Hf2SnSSe5 (Cm)

The starting structure is that of HfSe2 (P-3m1), with 1/6 of the Se replaced by S and 1/3 of the Hf replaced by Sn in one ordered arrangement.

We optimised the atoms and lattice with plane-wave r2SCAN+D3(BJ) in VASP, keeping the symmetry. We then ran the hybrid HSE06+D3(BJ) (VASP) on the result. For comparison we relaxed it with rev-vdW-DF2 (VASP).

Computing times, on virtual CPUs of a shared Intel Xeon server
Method | k-points | One run
r2SCAN+D3(BJ) (VASP) | 6×6×6 | not given
r2SCAN+D3(BJ) (GPAW) | 6×6×6 | 5.9 min on 8 CPUs
rev-vdW-DF2 (VASP) | 6×6×6 | not given
r2SCAN+rVV10 (VASP) | 6×6×6 | not given
SCAN+rVV10 (VASP) | 6×6×6 | not given
M06-HF (VASP) | 4×4×3 | not given
HSE06+D3(BJ) (VASP) | 4×4×3 | not given
One run is the wall time to compute the 9-atom cell from scratch, at fixed geometry with those k-points, plus any analysis of its bands, orbitals and charges, which differs between methods.

The formation energy's elemental references include the S8 molecule.

Band gap (eV): r2SCAN+D3(BJ) gives 0.32, HSE06+D3(BJ) gives 0.69, rev-vdW-DF2 gives 0.00
Formation energy (eV/atom): r2SCAN+D3(BJ) gives −1.179, rev-vdW-DF2 gives −1.008
Volume per atom (Å³): r2SCAN+D3(BJ) gives 25.38, rev-vdW-DF2 gives 25.17
Harmonic-mean electron mass (m_e): r2SCAN+D3(BJ) gives 0.433
Harmonic-mean hole mass (m_e): r2SCAN+D3(BJ) gives 0.53

In r2SCAN+D3(BJ) the gap is indirect; the valence edge is mainly Se p; the conduction edge is mainly Hf d, Sn s and Se p. M06-HF typically makes a semiconductor's gap 4.5 eV too wide. The hybrid M06-HF in the program VASP disagrees on the band gap, giving 5.01 eV.

The crystal is monoclinic (Cm). Its primitive cell in extended XYZ format, in Å:
9
Lattice="3.2644 -5.6188 0.0119 3.2644 5.6188 0.0119 0.0232 0 6.226" pbc="T T T"
S 0.028 0 1.427
Se 3.265 1.873 1.599
Se 2.226 3.693 4.681
Se 3.265 -1.873 1.599
Se 2.15 0 4.668
Se 2.226 -3.693 4.681
Sn 4.378 0 6.188
Hf 1.07 -1.837 0.065
Hf 1.07 1.837 0.065